Trigonal GdNi3Al9 from first principles

The starting structure is Materials Project mp-568693.

VASP relaxed the atoms and the lattice in PBE+U, with PBE PAW potentials (Al, Ni_pv, Gd), a 520 eV cutoff, Gaussian smearing of 0.1 eV, U = 6 eV on Gd f and 5×5×5 k-points along the computed cell's own vectors. The spins are collinear and spin–orbit coupling is left out, so no moment has an orbital part. An atom's moment is the part within a sphere round it, so the atoms' moments needn't add up to the cell's. In a test, a search of spin orders like the one below ended with antiparallel spins for three in four known antiferromagnets, and with parallel ones for seven in eight ferromagnets.

Computing times, on virtual CPUs of a shared Intel Xeon server
Method | k-points | Work | Runs | Total CPU time
PBE+U (VASP) | 5×5×5 | 1 cell of 26 atoms, relaxed | 5 | 35 h
A total includes any relaxation, mostly from another method's geometry, and further runs for band edges, spin states, other properties or references, whose cells and meshes can differ.

The PBE+U formation energy is against the pure elements, each relaxed by the same method, and has no fitted corrections. In a test on known compounds, such values lay typically 0.05 eV per atom from measured enthalpies, and over 0.18 in one case of ten. It doesn't show whether the crystal is stable against other compounds.

Property | Method and value
Net spin moment of the 26-atom cell | PBE+U gives 0.00 μB
Formation energy | PBE+U gives −0.515 eV/atom
Volume | PBE+U gives 16.27 Å³ per atom

In PBE+U the state given has antiparallel spins that cancel, and no gap or one of under 0.1 eV. Its spins started with sizes of 7 μB on Gd. The crystal was first relaxed from a start with the spin of Gd opposed to those of the 3d metals, and two other patterns of signs were then tried at that geometry. The lower lay 6 meV per atom of Gd below the first state, so it was relaxed in its turn and is the one given. The first had parallel spins, with a net moment of 14.22 μB for this cell. So small a difference leaves the true order open. The relaxation kept the symmetry of the atoms and their starting spins. Any distortions of under 0.02 Å were then averaged out.

The crystal is trigonal (R32). Its 26-atom cell in JSON:
{"lattice_angstrom": [[-3.6494, 6.3209, 0.0], [3.6494, 6.3209, 0.0], [-3.6494, -2.107, -9.1697]], "species": ["Al", "Al", "Al", "Al", "Al", "Al", "Al", "Al", "Al", "Al", "Al", "Al", "Al", "Al", "Al", "Al", "Al", "Al", "Ni", "Ni", "Ni", "Ni", "Ni", "Ni", "Gd", "Gd"], "fractional": [[0.0515, 0.8971, 0.8456], [0.5, 0.2076, 0.5], [0.334, 0.666, 0.0], [0.4316, 0.8076, 0.7048], [0.7607, 0.1364, 0.7048], [0.3862, 0.2275, 0.8413], [0.0, 0.334, 0.0], [0.6138, 0.7725, 0.1587], [0.5684, 0.5345, 0.2952], [0.8971, 0.8636, 0.2952], [0.2924, 0.0, 0.5], [0.1029, 0.4655, 0.7048], [0.9485, 0.1029, 0.1544], [0.7076, 0.7924, 0.5], [0.666, 0.0, 0.0], [0.7177, 0.5647, 0.847], [0.2823, 0.4353, 0.153], [0.2393, 0.1924, 0.2952], [0.9216, 0.4964, 0.2539], [0.582, 0.1755, 0.2539], [0.418, 0.5036, 0.7461], [0.7575, 0.8245, 0.7461], [0.0784, 0.1641, 0.7461], [0.2425, 0.8359, 0.2539], [0.1669, 0.6662, 0.4993], [0.8331, 0.3338, 0.5007]]}

Spin moments in μB, in the same order of atoms:
PBE+U: 0.00 0.00 0.00 0.00 0.00 0.00 0.00 0.00 0.00 0.00 0.00 0.00 0.00 0.00 0.00 0.00 0.00 0.00 0.00 0.00 0.00 0.00 0.00 0.00 6.93 −6.93

The measured lattice constant a is 7.3006 Å (Gladyshevskii et al., 1993; one of 2 reports), while PBE+U gives 7.299 Å. The measured lattice constant c is 27.478 Å (Gladyshevskii et al., 1993; one of 2 reports), while PBE+U gives 27.509 Å.